Relaxed structures: TlIn3H4S4

In TlIn3H4S4, every S atom was replaced by O, Se or Te. Each began in the structure of TlIn3H4S4, and the atoms and the lattice relaxed within its symmetry.

TlIn3H4O4 (P1), relaxed in rVV10:
12
Lattice="1.7649 3.048 0.0588 -5.273 3.0312 -0.0861 -3.0864 0.1662 8.8905" pbc="T T T"
H -2.162 2.902 0.059
H 1.502 2.794 0.205
O -3.196 2.111 2.147
O 0.261 2.155 2.224
In -1.482 3.142 2.867
Tl -5.027 3.142 3.185
In -1.546 3.115 5.765
In -5.08 3.111 6.1
O -6.873 4.127 6.528
O -3.298 4.105 6.677
H -8.08 3.382 8.663
H -4.587 3.385 8.761

TlIn3H4O4 (P1), relaxed in HSE06+D3(BJ):
12
Lattice="1.7186 2.9684 0.0431 -5.1273 2.9476 -0.0436 -3.0769 0.1561 8.7582" pbc="T T T"
H -2.099 2.84 0.031
H 1.454 2.698 0.142
O -3.179 2.061 2.164
O 0.213 2.087 2.225
In -1.494 3.058 2.855
Tl -4.931 3.051 3.172
In -1.537 3.034 5.688
In -4.969 3.025 5.986
O -6.71 4.016 6.468
O -3.235 3.996 6.571
H -4.482 3.247 8.648
H -7.943 3.32 8.596

TlIn3H4Se4 (P1), relaxed in rVV10:
12
Lattice="2.0689 3.5833 -0.0193 -6.2091 3.5802 0.0194 -3.9066 0.0925 10.2214" pbc="T T T"
H -2.431 3.41 0.029
H 1.806 3.349 0.081
Se -4.043 2.431 2.394
Se 0.105 2.425 2.351
In -1.945 3.615 3.567
Tl -6.128 3.637 3.844
In -1.924 3.624 6.407
In -6.091 3.64 6.703
Se -3.951 4.799 7.831
Se -8.194 4.857 7.811
H -9.769 3.836 10.153
H -5.716 3.914 10.157

TlIn3H4Se4 (P1), relaxed in HSE06+D3(BJ):
12
Lattice="2.0058 3.4757 -0.026 -6.0196 3.4727 0.0283 -3.8078 0.0799 10.0711" pbc="T T T"
H -2.337 3.278 0.026
H 1.733 3.242 0.062
Se 0.093 2.34 2.344
Se -3.942 2.353 2.385
In -1.903 3.501 3.546
Tl -5.951 3.519 3.795
In -1.875 3.513 6.315
In -5.911 3.527 6.561
Se -7.941 4.705 7.688
Se -3.844 4.658 7.685
H -9.529 3.767 10.015
H -5.525 3.767 10.017

TlIn3H4Te4 (P1), relaxed in rVV10:
12
Lattice="2.2199 3.8459 -0.0325 -6.6615 3.842 0.0379 -4.229 0.0838 10.2674" pbc="T T T"
H -2.559 3.646 0.022
H 1.933 3.634 0.056
Te -4.367 2.597 2.331
Te 0.081 2.59 2.256
In -2.11 3.868 3.601
Tl -6.605 3.893 3.86
In -2.072 3.882 6.431
In -6.55 3.903 6.719
Te -4.252 5.149 7.946
Te -8.795 5.207 7.962
H -10.547 4.094 10.237
H -6.18 4.167 10.216

TlIn3H4Te4 (P1), relaxed in HSE06+D3(BJ):
12
Lattice="2.1482 3.724 -0.0365 -6.4522 3.7237 0.0487 -4.1147 0.0788 9.9244" pbc="T T T"
H -2.476 3.517 0.028
H 1.837 3.542 0.037
Te -4.25 2.516 2.23
Te 0.066 2.503 2.157
In -2.061 3.746 3.491
Tl -6.406 3.768 3.717
In -2.018 3.762 6.244
In -6.349 3.781 6.479
Te -8.512 5.041 7.739
Te -4.132 4.995 7.706
H -10.222 3.954 9.912
H -5.988 4.033 9.88

TlIn3H4Se4 (P1), held on the lattice of TlIn3H4S4, relaxed in r2SCAN+D3(BJ):
12
Lattice="1.9478 3.3744 -0.0143 -5.8481 3.3728 0.0248 -3.679 0.1027 10.3298" pbc="T T T"
H -2.303 3.207 0.039
H 1.667 3.178 0.1
Se -3.833 2.306 2.424
Se 0.107 2.28 2.403
In -1.844 3.413 3.666
Tl -5.772 3.427 3.938
In -1.813 3.427 6.444
In -5.726 3.437 6.711
Se -3.709 4.527 7.917
Se -7.714 4.587 7.89
H -9.19 3.627 10.243
H -5.347 3.684 10.267

TlIn3H4Se4 (P1), held on the lattice of TlIn3H4S4, relaxed in rVV10:
12
Lattice="1.9856 3.4382 -0.0131 -5.9592 3.4352 0.0145 -3.7354 0.0985 10.0633" pbc="T T T"
H -2.328 3.246 0.026
H 1.701 3.232 0.084
Se -3.897 2.342 2.236
Se 0.11 2.318 2.214
In -1.874 3.471 3.503
Tl -5.882 3.484 3.777
In -1.835 3.49 6.322
In -5.825 3.5 6.607
Se -3.765 4.608 7.832
Se -7.857 4.675 7.792
H -9.348 3.692 9.992
H -5.452 3.773 10.004

TlIn3H4Se4 (P1), held on the lattice of TlIn3H4S4, relaxed in HSE06+D3(BJ):
12
Lattice="1.9331 3.3482 -0.021 -5.7976 3.3429 0.0155 -3.6465 0.0771 10.0005" pbc="T T T"
H -2.275 3.168 0.03
H 1.628 3.184 0.091
Se 0.106 2.247 2.248
Se -3.798 2.27 2.269
In -1.829 3.373 3.518
Tl -5.722 3.383 3.759
In -1.794 3.389 6.274
In -5.674 3.396 6.507
Se -7.641 4.537 7.704
Se -3.68 4.484 7.725
H -9.097 3.547 9.91
H -5.29 3.632 9.937
